Relaxed structures: Ti2TaGe6

In Ti2TaGe6, a fraction x of the Ge atoms was replaced by Si. Every composition used one cell of 9 atoms with 6 of these sites, and the atoms and the lattice relaxed.

Ti2TaGe6 (C222), relaxed in PBEsol:
{"group": "C222", "cell": {"a": 4.899, "b": 8.463, "c": 6.752}, "sites": [["Ge", "4g", 0, 0.3332, 0], ["Ge", "8l", 0.2451, 0.4163, 0.3357], ["Ta", "2a", 0, 0, 0], ["Ti", "4k", 0.25, 0.25, 0.6682]]}

Ti2TaGe6 (C222), relaxed in r2SCAN+D3(BJ):
{"group": "C222", "cell": {"a": 4.899, "b": 8.464, "c": 6.747}, "sites": [["Ge", "4g", 0, 0.3336, 0], ["Ge", "8l", 0.244, 0.4167, 0.3356], ["Ta", "2a", 0, 0, 0], ["Ti", "4k", 0.25, 0.25, 0.6681]]}

Ti2TaGe6 (C222), relaxed in HSE06:
{"group": "C222", "cell": {"a": 4.917, "b": 8.494, "c": 6.76}, "sites": [["Ge", "4g", 0, 0.3334, 0], ["Ge", "8l", 0.2434, 0.4168, 0.3356], ["Ta", "2a", 0, 0, 0], ["Ti", "4k", 0.25, 0.25, 0.6682]]}

Ti2TaGe6 (C222), relaxed in HSE03:
{"group": "C222", "cell": {"a": 4.924, "b": 8.506, "c": 6.768}, "sites": [["Ge", "4g", 0, 0.3334, 0], ["Ge", "8l", 0.2437, 0.4167, 0.3356], ["Ta", "2a", 0, 0, 0], ["Ti", "4k", 0.25, 0.25, 0.6681]]}

Ti2TaSiGe5 (C2), relaxed in PBEsol:
{"group": "C2", "cell": {"a": 4.866, "b": 8.406, "c": 6.724, "beta": 90.03}, "sites": [["Ge", "2a", 0, 0.6671, 0], ["Ge", "4c", 0.2411, 0.4146, 0.3321], ["Ge", "4c", 0.2454, 0.5834, 0.6628], ["Si", "2a", 0, 0.3349, 0], ["Ta", "2a", 0, 0.0011, 0], ["Ti", "4c", 0.2481, 0.2505, 0.6703]]}

Ti2TaSiGe5 (C2), relaxed in r2SCAN+D3(BJ):
{"group": "C2", "cell": {"a": 4.865, "b": 8.405, "c": 6.716, "beta": 90.03}, "sites": [["Ge", "2a", 0, 0.6668, 0], ["Ge", "4c", 0.24, 0.4148, 0.3319], ["Ge", "4c", 0.2443, 0.5832, 0.663], ["Si", "2a", 0, 0.3354, 0], ["Ta", "2a", 0, 0.0011, 0], ["Ti", "4c", 0.2479, 0.2504, 0.6703]]}

Ti2TaSiGe5 (C2), relaxed in HSE06:
{"group": "C2", "cell": {"a": 4.885, "b": 8.437, "c": 6.728, "beta": 90.03}, "sites": [["Ge", "2a", 0, 0.667, 0], ["Ge", "4c", 0.2398, 0.4149, 0.3321], ["Ge", "4c", 0.2435, 0.583, 0.6629], ["Si", "2a", 0, 0.3352, 0], ["Ta", "2a", 0, 0.0014, 0], ["Ti", "4c", 0.2469, 0.2503, 0.6706]]}

Ti2TaSiGe5 (C2), relaxed in HSE03:
{"group": "C2", "cell": {"a": 4.89, "b": 8.447, "c": 6.736, "beta": 90.03}, "sites": [["Ge", "2a", 0, 0.6669, 0], ["Ge", "4c", 0.24, 0.4149, 0.332], ["Ge", "4c", 0.2437, 0.5831, 0.6629], ["Si", "2a", 0, 0.3351, 0], ["Ta", "2a", 0, 0.0014, 0], ["Ti", "4c", 0.247, 0.2503, 0.6706]]}

Ti2TaSi4Ge2 (C2), relaxed in PBEsol:
{"group": "C2", "cell": {"a": 4.777, "b": 8.245, "c": 6.621, "beta": 90.12}, "sites": [["Ge", "4c", 0.2425, 0.4173, 0.338], ["Si", "2a", 0, 0.3346, 0], ["Si", "2a", 0, 0.6636, 0], ["Si", "4c", 0.2376, 0.5847, 0.6686], ["Ta", "2a", 0, 0.0007, 0], ["Ti", "4c", 0.2491, 0.2484, 0.6701]]}

Ti2TaSi4Ge2 (C2), relaxed in r2SCAN+D3(BJ):
{"group": "C2", "cell": {"a": 4.77, "b": 8.233, "c": 6.607, "beta": 90.13}, "sites": [["Ge", "4c", 0.2413, 0.4177, 0.3379], ["Si", "2a", 0, 0.3352, 0], ["Si", "2a", 0, 0.6631, 0], ["Si", "4c", 0.2361, 0.5843, 0.6688], ["Ta", "2a", 0, 0.0008, 0], ["Ti", "4c", 0.2491, 0.2485, 0.6701]]}

Ti2TaSi4Ge2 (C2), relaxed in HSE06:
{"group": "C2", "cell": {"a": 4.792, "b": 8.272, "c": 6.621, "beta": 90.13}, "sites": [["Ge", "4c", 0.241, 0.4176, 0.3379], ["Si", "2a", 0, 0.3351, 0], ["Si", "2a", 0, 0.6636, 0], ["Si", "4c", 0.2357, 0.5843, 0.6686], ["Ta", "2a", 0, 0.0013, 0], ["Ti", "4c", 0.2485, 0.2481, 0.6703]]}

Ti2TaSi4Ge2 (C2), relaxed in HSE03:
{"group": "C2", "cell": {"a": 4.797, "b": 8.279, "c": 6.628, "beta": 90.13}, "sites": [["Ge", "4c", 0.2412, 0.4176, 0.3379], ["Si", "2a", 0, 0.3351, 0], ["Si", "2a", 0, 0.6636, 0], ["Si", "4c", 0.2358, 0.5843, 0.6687], ["Ta", "2a", 0, 0.0013, 0], ["Ti", "4c", 0.2485, 0.2481, 0.6703]]}

Ti2TaSi5Ge (P1), relaxed in PBEsol:
9
Lattice="2.372 -4.0947 0.0017 2.3771 4.0976 0.0014 0.0042 -0.0002 6.583" pbc="T T T"
Ta 0.007 -0.003 0.016
Si 2.357 1.35 0.028
Ti 1.186 -2.039 2.174
Si 3.501 -0.696 2.189
Si 1.244 0.667 2.219
Si 1.242 -0.664 4.373
Ge 3.531 0.682 4.366
Ti 1.194 2.051 4.4
Si 2.377 -1.34 6.578

Ti2TaSi5Ge (P1), relaxed in r2SCAN+D3(BJ):
9
Lattice="2.3673 -4.0866 0.0019 2.3732 4.0899 0.0015 0.0046 -0.0003 6.5663" pbc="T T T"
Ta 0.007 -0.003 0.016
Si 2.352 1.343 0.029
Ti 1.183 -2.035 2.169
Si 3.487 -0.692 2.183
Si 1.249 0.663 2.212
Si 1.247 -0.658 4.362
Ge 3.519 0.678 4.355
Ti 1.192 2.047 4.389
Si 2.373 -1.333 6.562

Ti2TaSi5Ge (P1), relaxed in HSE06:
9
Lattice="2.3796 -4.1068 0.0019 2.3844 4.1095 0.0014 0.0045 -0.0004 6.582" pbc="T T T"
Ta 0.008 -0.005 0.017
Si 2.364 1.351 0.027
Ti 1.188 -2.043 2.173
Si 3.501 -0.694 2.189
Si 1.258 0.666 2.218
Si 1.254 -0.662 4.373
Ge 3.535 0.68 4.366
Ti 1.199 2.058 4.399
Si 2.385 -1.344 6.577

Ti2TaSi5Ge (P1), relaxed in HSE03:
9
Lattice="2.3816 -4.1102 0.0019 2.3865 4.113 0.0014 0.0045 -0.0004 6.5884" pbc="T T T"
Ta 0.008 -0.005 0.018
Si 2.366 1.353 0.027
Ti 1.189 -2.044 2.175
Si 3.505 -0.695 2.191
Si 1.258 0.667 2.221
Si 1.254 -0.663 4.377
Ge 3.539 0.681 4.371
Ti 1.2 2.06 4.404
Si 2.387 -1.344 6.583

Ti2TaSi6 (C222), relaxed in PBEsol:
{"group": "C222", "cell": {"a": 4.719, "b": 8.143, "c": 6.546}, "sites": [["Si", "4g", 0, 0.3361, 0], ["Si", "8l", 0.2386, 0.4183, 0.3363], ["Ta", "2a", 0, 0, 0], ["Ti", "4k", 0.25, 0.25, 0.6681]]}

Ti2TaSi6 (C222), relaxed in r2SCAN+D3(BJ):
{"group": "C222", "cell": {"a": 4.708, "b": 8.123, "c": 6.526}, "sites": [["Si", "4g", 0, 0.3367, 0], ["Si", "8l", 0.237, 0.4189, 0.3363], ["Ta", "2a", 0, 0, 0], ["Ti", "4k", 0.25, 0.25, 0.668]]}

Ti2TaSi6 (C222), relaxed in HSE06:
{"group": "C222", "cell": {"a": 4.733, "b": 8.164, "c": 6.544}, "sites": [["Si", "4g", 0, 0.3362, 0], ["Si", "8l", 0.2367, 0.4189, 0.3363], ["Ta", "2a", 0, 0, 0], ["Ti", "4k", 0.25, 0.25, 0.6681]]}

Ti2TaSi6 (C222), relaxed in HSE03:
{"group": "C222", "cell": {"a": 4.737, "b": 8.17, "c": 6.55}, "sites": [["Si", "4g", 0, 0.3363, 0], ["Si", "8l", 0.2368, 0.4189, 0.3362], ["Ta", "2a", 0, 0, 0], ["Ti", "4k", 0.25, 0.25, 0.668]]}
